Co3Ir2Si5 (C2/m)

Co3Ir2Si5 was derived from Co3Pt2Si5 (C2/m; itself made from CoSi by substitution) by replacing Pt by Ir.

Structure relaxed by r2SCAN in the program VASP. Also run on that structure: the hybrid HSE06 (VASP). Relaxed separately: PBEsol (VASP).

Computing times, on virtual CPUs of a shared Intel Xeon server
Method | k-points | One run
r2SCAN (VASP) | 9×9×7 | not given
r2SCAN (GPAW) | 9×9×7 | 12 min on 8 CPUs
PBEsol (VASP) | 9×9×7 | not given
v2-sregTM (VASP) | 9×9×7 | not given
HSE06 (VASP) | 8×8×6 | not given
One run is the wall time to compute the 10-atom cell from scratch, at fixed geometry with those k-points, plus any analysis of its bands, orbitals and charges, which differs between methods. HSE06 (VASP) takes its exact exchange from every second k-point along each axis.

A machine-learned potential finds that this structure, once disturbed, distorts and gains at least 13 meV per atom. The properties listed below are for a state with no moment on Co. HSE06 tends to make a metal's bands too wide and its moments too large, so a GGA is often nearer to measurement. The density of states is a broadened average over interpolated bands, and can be 20% or more from the value at the Fermi level itself.

{"space_group": "C2/m (No. 12)", "abc_angstrom": [13.055, 3.611, 5.335], "angles": [90, 108.57, 90], "sites": [["Si", "4i", 0.1, 0, 0.283], ["Si", "4i", 0.7022, 0, 0.1208], ["Si", "2d", 0, 0.5, 0.5], ["Co", "4i", 0.3196, 0, 0.4734], ["Co", "2b", 0, 0.5, 0], ["Ir", "4i", 0.1096, 0, 0.8199]]}

Method | Formation energy (eV/atom) | Volume per atom (Å³) | Density of states at E_F (states/eV per atom)
r2SCAN | −0.312 | 11.92 | 0.46
HSE06 | n/a | n/a | 0.31
PBEsol | −0.476 | 11.86 | 0.52

It has no band gap in r2SCAN, and the states at the Fermi level are mainly Co d. It has none in HSE06 either. The machine-learned potential MACE-MPA-0 has no result, as it relaxes the crystal to another structure.